Tetragonal Co2Pt2PdNi from first principles

The starting structure is that of CoPt (P4/mmm), with 1/3 of the Pt replaced by Pd and 1/3 of the Co replaced by Ni in one ordered arrangement.

How was it computed?
Structure relaxed by PBEsol in the program VASP. Also run on that structure: r2SCAN (Quantum ESPRESSO). Relaxed separately: the machine-learned potential MACE-MPA-0.

Computing times, on virtual CPUs of a shared Intel Xeon server
Method | k-points | One run
PBEsol (VASP) | 15×15×4 | not given
r2SCAN (Quantum ESPRESSO) | 15×15×4 | 55 min on 12 CPUs
MACE-MPA-0 | n/a | under 1 s on 1 CPU
PBEsol+DMFT (w2dynamics) | 18×18×4 | not given
One run is the wall time to compute the 6-atom cell from scratch, at fixed geometry with those k-points, plus any analysis of its bands, orbitals and charges, which differs between methods. DMFT's k-points and times are for primitive cells, which can have fewer atoms, and one run covers its bands and all the iterations of its loop.

The density of states is a broadened average over interpolated bands, and can be 20% or more from the value at the Fermi level itself. Bulk Co2Pt2PdNi was computed with parallel spins. At its relaxed geometry under PBEsol, the lower of two antiparallel starts ends about 20 meV per magnetic atom higher, and no other order was tried.

What does the calculation predict?
Property | PBEsol | MACE-MPA-0 | r2SCAN
Formation energy (eV/atom) | −0.042 | −0.046 | n/a
Spin moment per atom (μB) | 0.91 | n/a | 1.01
Volume per atom (Å³) | 12.81 | 13.44 | n/a
Bulk modulus (GPa) | n/a | 210 | n/a
Density of states at E_F (states/eV per atom) | 1.10 | n/a | 0.91

It has no band gap in PBEsol, and the states at the Fermi level are mainly Co d and Ni d. Dynamical mean-field theory (PBEsol+DMFT in w2dynamics; U = 7.3 eV and J = 0.88 eV on Co d; U = 8.5 eV and J = 0.93 eV on Ni d; U = 5.1 eV and J = 0.7 eV on Pd d) describes the paramagnet at 600 K. Such results depend on U and J. The paramagnet is a metal whose quasiparticles are damped, so its mass enhancement is rough. It has a mass enhancement of 3.2 and unscreened d moments of up to 1.6 μB.

What is known of its stability?
At 0 K, MACE-MPA-0 finds no imaginary vibration at the zone centre.

Where are the atoms?
The crystal is tetragonal (P4mm). Its primitive cell in POSCAR format:
Co2Pt2PdNi
1.0
-2.6586 0 0
0 -2.6586 0
0 0 10.8753
Co Ni Pd Pt
2 1 1 2
Direct
0 0 0.9981
0 0 0.3352
0 0 0.6668
0.5 0.5 0.8341
0.5 0.5 0.1657
0.5 0.5 0.5